Relaxed structures: Co5Ag3

Films of Co5Ag3 with (100) faces were cut to different thicknesses. Each has the bulk's composition, and bare surfaces. Indices refer to the conventional cell of the ordered crystal (Imm2). On the hexagonal axes of the simpler crystal in which Co and Ag aren't told apart, (100) is of the type {11-20}. The in-plane lattice was held at the bulk's, and all atoms relaxed.

The (100) surface of Co5Ag3 (Imm2), 3.9 Å film, spin-polarized, relaxed in PBEsol:
24
Lattice="4.5926 0 0 0 17.0578 0 0 0 15.6324" pbc="T T F"
Ag 3.544 0 6.293
Ag 2.463 6.319 6.368
Ag 2.463 10.739 6.368
Co 2.105 2.287 6.731
Co 0.805 4.28 6.734
Co 0.805 12.778 6.734
Co 2.105 14.771 6.731
Co 4.086 8.529 6.757
Co 1.457 0 7.816
Ag 4.421 2.063 7.816
Co 3.055 4.235 7.816
Co 0.097 6.309 7.816
Ag 1.758 8.529 7.816
Co 0.097 10.749 7.816
Co 3.055 12.823 7.816
Ag 4.421 14.995 7.816
Co 2.105 2.287 8.902
Co 0.805 4.28 8.899
Co 4.086 8.529 8.876
Co 0.805 12.778 8.899
Co 2.105 14.771 8.902
Ag 3.544 0 9.339
Ag 2.463 6.319 9.264
Ag 2.463 10.739 9.264

The (100) surface of Co5Ag3 (Imm2), 3.9 Å film, spin-polarized, relaxed in r2SCAN:
24
Lattice="4.4766 0 0 0 17.191 0 0 0 15.6324" pbc="T T F"
Ag 3.564 0 5.937
Ag 2.325 6.345 6.265
Ag 2.325 10.846 6.265
Co 3.956 8.596 6.645
Co 2.167 2.37 6.681
Co 0.632 4.309 6.692
Co 0.632 12.882 6.692
Co 2.167 14.821 6.681
Co 1.769 0 7.816
Ag 4.394 1.868 7.816
Co 2.92 4.304 7.816
Co 0.038 6.371 7.816
Ag 1.707 8.596 7.816
Co 0.038 10.82 7.816
Co 2.92 12.887 7.816
Ag 4.394 15.323 7.816
Co 0.632 4.309 8.941
Co 0.632 12.882 8.941
Co 2.167 2.37 8.952
Co 3.956 8.596 8.988
Co 2.167 14.821 8.952
Ag 2.325 6.345 9.367
Ag 2.325 10.846 9.367
Ag 3.564 0 9.695

The (100) surface of Co5Ag3 (Imm2), 5.3 Å film, spin-polarized, relaxed in PBEsol:
32
Lattice="4.5926 0 0 0 17.0578 0 0 0 16.9486" pbc="T T F"
Ag 2.33 6.302 6.219
Ag 2.33 10.755 6.219
Ag 3.679 0 6.394
Co 3.816 8.529 6.779
Co 0.89 4.278 6.935
Co 0.89 12.78 6.935
Co 2.223 2.258 6.991
Co 2.223 14.799 6.991
Co 4.537 6.347 7.64
Ag 1.508 8.529 7.575
Co 4.537 10.711 7.64
Co 3.153 4.312 7.753
Co 3.153 12.746 7.753
Co 1.579 0 7.914
Ag 4.538 2.107 7.868
Ag 4.538 14.951 7.868
Co 3.875 8.529 9.035
Ag 2.241 6.422 9.081
Ag 2.241 10.636 9.081
Co 0.857 4.217 9.195
Co 0.857 12.841 9.195
Co 2.241 2.182 9.308
Co 2.241 14.876 9.308
Ag 3.804 0 9.373
Co 3.186 4.251 10.013
Co 4.52 6.27 9.958
Co 4.52 10.787 9.958
Co 3.186 12.806 10.013
Co 1.52 0 10.169
Ag 1.383 8.529 10.555
Ag 0.034 2.226 10.73
Ag 0.034 14.831 10.73

The (100) surface of Co5Ag3 (Imm2), 5.3 Å film, spin-polarized, relaxed in r2SCAN:
32
Lattice="4.4766 0 0 0 17.191 0 0 0 16.9486" pbc="T T F"
Ag 3.842 0 6.141
Ag 2.33 6.267 6.149
Ag 2.33 10.924 6.149
Co 3.915 8.596 6.544
Co 2.144 2.204 6.691
Co 2.144 14.987 6.691
Co 0.609 4.355 6.784
Co 0.609 12.836 6.784
Ag 1.685 8.596 7.509
Ag 4.408 2.074 7.802
Co 2.841 4.243 7.795
Co 4.422 6.384 7.757
Co 4.422 10.807 7.757
Co 2.841 12.948 7.795
Ag 4.408 15.117 7.802
Co 1.816 0 7.876
Ag 2.169 6.521 9.146
Co 4.055 8.596 9.072
Ag 2.169 10.67 9.146
Co 2.183 2.211 9.191
Co 0.603 4.352 9.153
Co 0.603 12.839 9.153
Co 2.183 14.98 9.191
Ag 3.923 0 9.44
Co 2.847 4.24 10.165
Co 2.847 12.951 10.165
Co 4.382 6.392 10.258
Co 4.382 10.799 10.258
Co 1.677 0 10.405
Ag 0.092 2.329 10.8
Ag 1.604 8.596 10.807
Ag 0.092 14.862 10.8

The (100) surface of Co5Ag3 (Imm2), 6.6 Å film, spin-polarized, relaxed in PBEsol:
40
Lattice="4.5926 0 0 0 17.0578 0 0 0 18.2648" pbc="T T F"
Ag 3.471 0 6.267
Ag 2.518 6.255 6.313
Ag 2.518 10.803 6.313
Co 2.168 2.323 6.824
Co 4.035 8.529 6.833
Co 2.168 14.735 6.824
Co 0.782 4.381 6.883
Co 0.782 12.676 6.883
Ag 1.726 8.529 7.645
Ag 4.485 2.112 7.676
Ag 4.485 14.946 7.676
Co 1.468 0 7.92
Co 3.054 4.219 7.886
Co 0.055 6.386 7.861
Co 0.055 10.672 7.861
Co 3.054 12.839 7.886
Ag 3.714 0 9.132
Co 2.125 2.248 9.132
Co 0.701 4.27 9.132
Ag 2.368 6.365 9.132
Co 4.106 8.529 9.132
Ag 2.368 10.693 9.132
Co 0.701 12.788 9.132
Co 2.125 14.81 9.132
Co 1.468 0 10.345
Co 3.054 4.219 10.379
Co 0.055 6.386 10.404
Co 0.055 10.672 10.404
Co 3.054 12.839 10.379
Ag 4.485 2.112 10.589
Ag 1.726 8.529 10.62
Ag 4.485 14.946 10.589
Co 2.168 2.323 11.441
Co 0.782 4.381 11.382
Co 4.035 8.529 11.432
Co 0.782 12.676 11.382
Co 2.168 14.735 11.441
Ag 3.471 0 11.998
Ag 2.518 6.255 11.952
Ag 2.518 10.803 11.952

The (100) surface of Co5Ag3 (Imm2), 6.6 Å film, spin-polarized, relaxed in r2SCAN:
40
Lattice="4.4766 0 0 0 17.191 0 0 0 18.2648" pbc="T T F"
Ag 3.804 0 6.097
Ag 2.595 6.21 6.243
Ag 2.595 10.981 6.243
Co 1.988 2.075 6.553
Co 4.322 8.596 6.581
Co 1.988 15.116 6.553
Co 0.376 4.525 6.758
Co 0.376 12.666 6.758
Ag 2.105 8.596 7.637
Ag 4.256 2.206 7.669
Ag 4.256 14.985 7.669
Co 1.628 0 7.753
Co 2.469 4.093 7.832
Co 0.304 6.55 7.793
Co 0.304 10.641 7.793
Co 2.469 13.098 7.832
Ag 3.838 0 9.132
Co 1.982 2.1 9.132
Co 0.285 4.478 9.132
Ag 2.558 6.336 9.132
Co 4.378 8.596 9.132
Ag 2.558 10.855 9.132
Co 0.285 12.713 9.132
Co 1.982 15.091 9.132
Co 2.469 4.093 10.432
Co 2.469 13.098 10.432
Co 1.628 0 10.512
Co 0.304 6.55 10.471
Co 0.304 10.641 10.471
Ag 4.256 2.206 10.595
Ag 2.105 8.596 10.627
Ag 4.256 14.985 10.595
Co 0.376 4.525 11.507
Co 0.376 12.666 11.507
Co 1.988 2.075 11.712
Co 4.322 8.596 11.684
Co 1.988 15.116 11.712
Ag 2.595 6.21 12.022
Ag 2.595 10.981 12.022
Ag 3.804 0 12.168
